AgCoCl3 (Cmc21)

The starting structure is a calculated one from the Alexandria database (agm003720559).

Method
HSE06+D3: hybrid DFT (VASP), gave the structure
r2SCAN+D3(BJ): meta-GGA DFT (our DFT code), relaxed for itself
PET-OMat-S+D3(BJ): machine-learned potential, relaxed for itself

Computing times, on virtual CPUs of a shared AMD EPYC server
Method | k-points | One run
HSE06+D3 (VASP) | 3×2×3 | not given
r2SCAN+D3(BJ) (our DFT code) | 7×4×7 | 1.7 min on 4 CPUs
r2SCAN+rVV10 (our DFT code) | 7×4×7 | 2.5 min on 4 CPUs
HISS (our DFT code) | 4×2×4 | 4.9 min on 2 CPUs
PET-OMat-S+D3(BJ) | n/a | under 1 s on 1 CPU
PBEsol+DMFT (w2dynamics) | 10×6×10 | not given
One run is the wall time to compute the 10-atom cell from scratch, at fixed geometry with those k-points, plus any analysis of its bands, orbitals and charges, which differs between methods. Semilocal runs correct the energies, forces and stresses of HSE06+D3 (VASP) for a coarse k-mesh, and a single run's time leaves them out. DMFT's k-points and times are for primitive cells, which can have fewer atoms, and one run covers its bands and all the iterations of its loop.

HSE06+D3 (VASP): In tests on layered crystals, this functional mostly had a layer's own lattice within 1%, but put the layers 2 to 3% too far apart. The HSE06+D3 k-mesh is coarse, which can put its gap about 0.1 eV off. Bulk AgCoCl3 was computed with parallel spins. At its relaxed geometry under rVV10, the lower of two antiparallel starts ends about 25 meV per magnetic atom lower, so the moment, gap and stability given are not the ground state's.

Structure
The crystal is orthorhombic, Cmc21 (No. 36), with a = 3.800 Å, b = 20.622 Å, c = 6.370 Å. Its sites are Cl 4a (0, 0.0537, 0.354), 4a (0, 0.7049, 0.308), 4a (0, 0.3896, 0.322); Co 4a (0, 0.6056, 0.470); Ag 4a (0, 0.1817, 0.998).

Stability
At 0 K, rVV10 in our DFT code finds almost no stiffness against one strain.

Properties
Property | Method and value
Band gap (eV) | HSE06+D3 gives 3.37, r2SCAN+D3(BJ) gives 1.38
Formation energy (eV/atom) | r2SCAN+D3(BJ) gives −0.859, PET-OMat-S+D3(BJ) gives −0.710
Spin moment per atom (μB) | HSE06+D3 gives 0.60, r2SCAN+D3(BJ) gives 0.60
Volume per atom (Å³) | HSE06+D3 gives 24.96, r2SCAN+D3(BJ) gives 23.54, PET-OMat-S+D3(BJ) gives 23.38

Local-orbital PBEsol in the program GPAW disagrees on the band gap, giving 0.31 eV. The hybrid HISS in our DFT code disagrees on the band gap, giving 4.38 eV. Dynamical mean-field theory (PBEsol+DMFT in w2dynamics; U = 8.1 eV and J = 0.88 eV on Co d; a static U of 4 eV on Cl p) describes the paramagnet at 600 K. Such results depend on U and J, and a gap is typically 0.6 eV off. The paramagnet is an insulator, whose states are 19% Co d just below the gap and 1% just above. It has a gap of about 3.3 eV and unscreened d moments of up to 2.9 μB.